Relaxed structures: ZnTe

One point defect at a time was put into ZnTe: F interstitial; O interstitial. The perfect cell has 32 atoms. Its lattice was held, and the atoms relaxed.

A neutral F interstitial in ZnTe (F-43m), 32-atom cell, relaxed in PBE (Quantum ESPRESSO):
{"group": "I-43m", "cell": {"a": 12.364}, "sites": [["F", "2a", 0, 0, 0], ["Te", "8c", 0.2455, 0.2455, 0.2455], ["Te", "12d", 0, 0.25, 0.5], ["Te", "12e", 0, 0, 0.2589], ["Zn", "8c", 0.1107, 0.1107, 0.1107], ["Zn", "24g", 0.1244, 0.3718, 0.3718]]}

A neutral O interstitial in ZnTe (F-43m), 32-atom cell, relaxed in PBE (Quantum ESPRESSO):
33
Lattice="-8.7425 -6.1819 0 0 6.1819 -8.7425 8.7425 -6.1819 0" pbc="T T T"
Zn -4.414 -2.951 -8.671
Te -6.589 -1.473 -8.717
Zn 0.097 2.989 -8.696
Te -2.042 4.498 -8.691
Te 0.038 -4.63 -6.581
Zn 2.279 -0.056 -6.571
Zn -2.12 -0.025 -6.606
Zn 6.621 -0.026 -6.624
Te -4.311 1.517 -6.61
Te 4.431 1.526 -6.612
Zn 2.211 -6.148 -6.53
Te 0.095 1.464 -6.536
Zn 4.487 -3.102 -4.472
Te -2.109 -7.733 -4.407
Zn -8.667 -3.102 -4.411
Zn -4.306 -3.124 -4.415
Zn 0.041 -3.106 -4.408
Te -6.491 -1.555 -4.39
Te -2.124 -1.577 -4.437
Te 2.257 -1.596 -4.37
Zn -6.507 -6.185 -2.214
Zn -2.21 -6.219 -2.209
Zn 2.03 -6.202 -2.227
Te -8.657 -4.634 -2.227
Te -4.345 -4.646 -2.221
Te -0.08 -4.632 -2.207
Te 3.984 -4.38 -2.161
Zn -1.889 -0.207 -2.189
O 5.222 -5.724 -1.497
Zn 0.078 -9.288 -0.031
Te -2.136 -7.761 -0.036
Te 2.257 -7.731 -0.044
Zn -4.288 -3.089 -0.047
